Relaxed structures: CaMg2

One point defect at a time was put into CaMg2: Mg vacancy (12-fold site); Mg vacancy (6-fold site); Mg-on-Ca antisite. The perfect cell has 36 atoms. Its lattice was held, and the atoms relaxed.

CaMg2 (P63/mmc), relaxed in r2SCAN:
{"group": "P6_3/mmc", "cell": {"a": 6.274, "c": 9.952}, "sites": [["Ca", "4f", "1/3", "2/3", 0.5619], ["Mg", "2a", 0, 0, 0], ["Mg", "6h", 0.1691, 0.3382, 0.25]]}

A neutral Mg vacancy (12-fold site) in CaMg2 (P63/mmc), 36-atom cell, relaxed in r2SCAN:
{"group": "Amm2", "cell": {"a": 9.952, "b": 18.822, "c": 10.867}, "sites": [["Ca", "4c", 0.1871, 0, 0.3338], ["Ca", "4c", 0.3127, 0, 0.6658], ["Ca", "8f", 0.19, 0.1689, 0.834], ["Ca", "8f", 0.3116, 0.1652, 0.1657], ["Mg", "2b", 0.5, 0, 0.1693], ["Mg", "4c", 0.2478, 0, 0.9986], ["Mg", "4d", 0, 0.0815, 0.585], ["Mg", "4d", 0, 0.0846, 0.0837], ["Mg", "4d", 0, 0.1665, 0.3311], ["Mg", "4d", 0, 0.2494, 0.0857], ["Mg", "4e", 0.5, 0.0821, 0.4147], ["Mg", "4e", 0.5, 0.0838, 0.9144], ["Mg", "4e", 0.5, 0.1671, 0.6689], ["Mg", "4e", 0.5, 0.2492, 0.9168], ["Mg", "8f", 0.2495, 0.1659, 0.501]]}

A neutral Mg vacancy (12-fold site) in CaMg2 (P63/mmc), 36-atom cell, relaxed in PBEsol:
{"group": "Amm2", "cell": {"a": 9.861, "b": 18.685, "c": 10.788}, "sites": [["Ca", "4c", 0.187, 0, 0.6659], ["Ca", "4c", 0.3129, 0, 0.3341], ["Ca", "8f", 0.1899, 0.169, 0.166], ["Ca", "8f", 0.3114, 0.1652, 0.8345], ["Mg", "2b", 0.5, 0, 0.8314], ["Mg", "4c", 0.2464, 0, 0.0041], ["Mg", "4d", 0, 0.0811, 0.4109], ["Mg", "4d", 0, 0.0847, 0.9168], ["Mg", "4d", 0, 0.166, 0.669], ["Mg", "4d", 0, 0.2491, 0.9141], ["Mg", "4e", 0.5, 0.0819, 0.5857], ["Mg", "4e", 0.5, 0.0841, 0.086], ["Mg", "4e", 0.5, 0.1672, 0.3308], ["Mg", "4e", 0.5, 0.2489, 0.0835], ["Mg", "8f", 0.2493, 0.1658, 0.4989]]}

A neutral Mg vacancy (6-fold site) in CaMg2 (P63/mmc), 36-atom cell, relaxed in r2SCAN (doubtful: the result may have an error that comes from the set-up or the analysis):
{"group": "P-31m", "cell": {"a": 10.867, "c": 9.952}, "sites": [["Ca", "6k", 0, 0.3328, 0.4367], ["Ca", "6k", 0, 0.3361, 0.0623], ["Mg", "1b", 0, 0, 0.5], ["Mg", "2c", "1/3", "2/3", 0], ["Mg", "2d", "1/3", "2/3", 0.5], ["Mg", "6k", 0, 0.1662, 0.7529], ["Mg", "12l", 0.1646, 0.4956, 0.7508]]}

A neutral Mg vacancy (6-fold site) in CaMg2 (P63/mmc), 36-atom cell, relaxed in PBEsol (doubtful: the result may have an error that comes from the set-up or the analysis):
{"group": "P-31m", "cell": {"a": 10.788, "c": 9.861}, "sites": [["Ca", "6k", 0, 0.3326, 0.563], ["Ca", "6k", 0, 0.3362, 0.9378], ["Mg", "1b", 0, 0, 0.5], ["Mg", "2c", "1/3", "2/3", 0], ["Mg", "2d", "1/3", "2/3", 0.5], ["Mg", "6k", 0, 0.1661, 0.2445], ["Mg", "12l", 0.164, 0.4952, 0.2494]]}

A neutral Mg-on-Ca antisite in CaMg2 (P63/mmc), 36-atom cell, relaxed in r2SCAN:
{"group": "P31m", "cell": {"a": 10.867, "c": 9.952}, "sites": [["Ca", "1a", 0, 0, 0.9315], ["Ca", "2b", "1/3", "2/3", 0.5608], ["Ca", "2b", "1/3", "2/3", 0.938], ["Ca", "3c", 0, 0.6668, 0.0626], ["Ca", "3c", 0, 0.6735, 0.4401], ["Mg", "1a", 0, 0, 0.5603], ["Mg", "3c", 0, 0.1623, 0.2519], ["Mg", "3c", 0, 0.3318, 0.5001], ["Mg", "3c", 0, 0.3337, 0.9995], ["Mg", "3c", 0, 0.5029, 0.749], ["Mg", "6d", 0.1634, 0.8321, 0.7495], ["Mg", "6d", 0.169, 0.5015, 0.2507]]}

A neutral Mg-on-Ca antisite in CaMg2 (P63/mmc), 36-atom cell, relaxed in PBEsol:
{"group": "P31m", "cell": {"a": 10.788, "c": 9.861}, "sites": [["Ca", "1a", 0, 0, 0.0688], ["Ca", "2b", "1/3", "2/3", 0.0618], ["Ca", "2b", "1/3", "2/3", 0.4392], ["Ca", "3c", 0, 0.6669, 0.9375], ["Ca", "3c", 0, 0.6737, 0.5599], ["Mg", "1a", 0, 0, 0.4396], ["Mg", "3c", 0, 0.162, 0.7486], ["Mg", "3c", 0, 0.3321, 0.4998], ["Mg", "3c", 0, 0.3337, 0.0004], ["Mg", "3c", 0, 0.5035, 0.251], ["Mg", "6d", 0.1632, 0.8316, 0.2503], ["Mg", "6d", 0.1695, 0.502, 0.7493]]}
